Mg4Pd2GaAl (P-6m2)

The starting structure is a calculated one from the Open Quantum Materials Database.

How was it computed?
Our DFT code relaxed the cell in r2SCAN, with our DFT code's soft PAW datasets, plane waves to 500 eV, Gaussian smearing of 0.1 eV. A copy was also relaxed with PBEsol (our DFT code) and the machine-learned potential PET-OMAD-S.

Computing times, on virtual CPUs of a shared AMD EPYC server
Method | k-points | One run
r2SCAN (our DFT code) | 10×10×4 | 59 s on 1 CPU
r2SCAN (VASP) | 10×10×4 | not given
PBEsol (our DFT code) | 10×10×4 | 48 s on 1 CPU
r2SCAN+SOC (our DFT code) | 10×10×4 | 2.5 min on 1 CPU
HSE06 (our DFT code) | 10×10×4 | 52 s on 8 CPUs
PET-OMAD-S | n/a | under 1 s on 1 CPU
One run is the wall time to compute the 8-atom cell from scratch, at fixed geometry with those k-points, plus any analysis of its bands, orbitals and charges, which differs between methods.

The density of states is a broadened average over interpolated bands, and can be 20% or more from the value at the Fermi level itself.

Where are the atoms?
data_Mg4Pd2GaAl
_symmetry_space_group_name_H-M 'P-6m2'
_symmetry_Int_Tables_number 187
_cell_length_a 4.383
_cell_length_b 4.383
_cell_length_c 8.643
_cell_angle_alpha 90
_cell_angle_beta 90
_cell_angle_gamma 120
loop_
_atom_site_label
_atom_site_fract_x
_atom_site_fract_y
_atom_site_fract_z
Mg1 0 0 0.3326
Mg2 0.6667 0.3333 0.1672
Al1 0.3333 0.6667 0.5
Ga1 0.3333 0.6667 0
Pd1 0 0 0
Pd2 0.6667 0.3333 0.5

What does the calculation predict?
Property | r2SCAN | PBEsol | PET-OMAD-S
Formation energy (eV/atom) | −0.506 | −0.498 | −0.500
Volume per atom (Å³) | 17.98 | 17.77 | 17.73
Bulk modulus (GPa) | n/a | 81 | 78
Density of states at E_F (states/eV per atom) | 0.30 | 0.32 | n/a
Shear modulus (GPa) | n/a | 43 | 40
Debye temperature from elasticity (K) | n/a | 383 | 368
Highest phonon at Γ (cm⁻¹) | n/a | 318 | 313

It has no band gap in r2SCAN. It has none in HSE06 either.

What is known of its stability?
At 0 K, PBEsol finds no imaginary vibration at the zone centre.